Computed properties of Sc4Cu3Pd (Cmmm)

This crystal was modelled from Sc4Ru3Pd (P4/mmm) by rearranging the Ru and Pd atoms into a pattern of space group Cmmm, then replacing Ru by Cu.

Method
r2SCAN: meta-GGA DFT (VASP), gave the structure
PBEsol: plane-wave DFT (Quantum ESPRESSO), relaxed for itself
PET-OMat-S: machine-learned potential, relaxed for itself

Computing times, on virtual CPUs of a shared Intel Xeon server
Method | k-points | One run
r2SCAN (VASP) | 6×6×11 | not given
PBEsol (Quantum ESPRESSO) | 6×6×11 | 2.4 min on 8 CPUs
PET-OMat-S | n/a | under 1 s on 1 CPU
One run is the wall time to compute the 8-atom cell from scratch, at fixed geometry with those k-points, plus any analysis of its bands, orbitals and charges, which differs between methods.

The density of states is a broadened average over interpolated bands, and can be 20% or more from the value at the Fermi level itself.

Structure
data_Sc4Cu3Pd
_symmetry_space_group_name_H-M 'Cmmm'
_symmetry_Int_Tables_number 65
_cell_length_a 6.519
_cell_length_b 13.012
_cell_length_c 3.258
_cell_angle_alpha 90
_cell_angle_beta 90
_cell_angle_gamma 90
loop_
_atom_site_label
_atom_site_fract_x
_atom_site_fract_y
_atom_site_fract_z
Sc1 0.2475 0.1261 0.5
Cu1 0 0.2504 0
Cu2 0 0 0
Pd1 0 0.5 0

Stability
At 0 K, PET-OMat-S finds no imaginary vibration in a supercell of 32 atoms.

Properties
Property | r2SCAN | PBEsol | PET-OMat-S
Formation energy (eV/atom) | −0.445 | −0.436 | −0.431
Volume per atom (Å³) | 17.27 | 16.71 | 17.45
Bulk modulus (GPa) | n/a | n/a | 89
Density of states at E_F (states/eV per atom) | 0.66 | 0.71 | n/a

It has no band gap in r2SCAN.